Relaxed structures: HfPd2Au

One point defect at a time was put into HfPd2Au: Pd-on-Hf antisite; Hf-on-Au antisite. The perfect cell has 32 atoms. Its lattice was held, and the atoms relaxed.

A neutral Pd-on-Hf antisite in HfPd2Au (P4/mmm), 32-atom cell, relaxed in r2SCAN:
{"group": "I4/mmm", "cell": {"a": 9.75, "c": 11.414}, "sites": [["Au", "4d", 0, 0.5, 0.25], ["Au", "4e", 0, 0, 0.2493], ["Au", "8f", 0.25, 0.25, 0.25], ["Hf", "2b", 0, 0, 0.5], ["Hf", "4c", 0, 0.5, 0], ["Hf", "8h", 0.2445, 0.2445, 0], ["Pd", "2a", 0, 0, 0], ["Pd", "16n", 0, 0.2513, 0.3779], ["Pd", "16n", 0, 0.255, 0.1242]]}

A neutral Pd-on-Hf antisite in HfPd2Au (P4/mmm), 32-atom cell, relaxed in PBEsol:
{"group": "I4/mmm", "cell": {"a": 9.683, "c": 11.316}, "sites": [["Au", "4d", 0, 0.5, 0.25], ["Au", "4e", 0, 0, 0.2493], ["Au", "8f", 0.25, 0.25, 0.25], ["Hf", "2b", 0, 0, 0.5], ["Hf", "4c", 0, 0.5, 0], ["Hf", "8h", 0.2446, 0.2446, 0], ["Pd", "2a", 0, 0, 0], ["Pd", "16n", 0, 0.2512, 0.3772], ["Pd", "16n", 0, 0.254, 0.1249]]}

A neutral Hf-on-Au antisite in HfPd2Au (P4/mmm), 32-atom cell, relaxed in r2SCAN:
{"group": "I4/mmm", "cell": {"a": 9.75, "c": 11.414}, "sites": [["Au", "2a", 0, 0, 0], ["Au", "4c", 0, 0.5, 0], ["Au", "8h", 0.2476, 0.2476, 0.5], ["Hf", "2b", 0, 0, 0.5], ["Hf", "4d", 0, 0.5, 0.25], ["Hf", "4e", 0, 0, 0.2371], ["Hf", "8f", 0.25, 0.25, 0.25], ["Pd", "16n", 0, 0.2474, 0.3738], ["Pd", "16n", 0, 0.2545, 0.1267]]}

A neutral Hf-on-Au antisite in HfPd2Au (P4/mmm), 32-atom cell, relaxed in PBEsol:
{"group": "I4/mmm", "cell": {"a": 9.683, "c": 11.316}, "sites": [["Au", "2a", 0, 0, 0], ["Au", "4c", 0, 0.5, 0], ["Au", "8h", 0.2478, 0.2478, 0.5], ["Hf", "2b", 0, 0, 0.5], ["Hf", "4d", 0, 0.5, 0.25], ["Hf", "4e", 0, 0, 0.2379], ["Hf", "8f", 0.25, 0.25, 0.25], ["Pd", "16n", 0, 0.2489, 0.3743], ["Pd", "16n", 0, 0.2539, 0.1262]]}
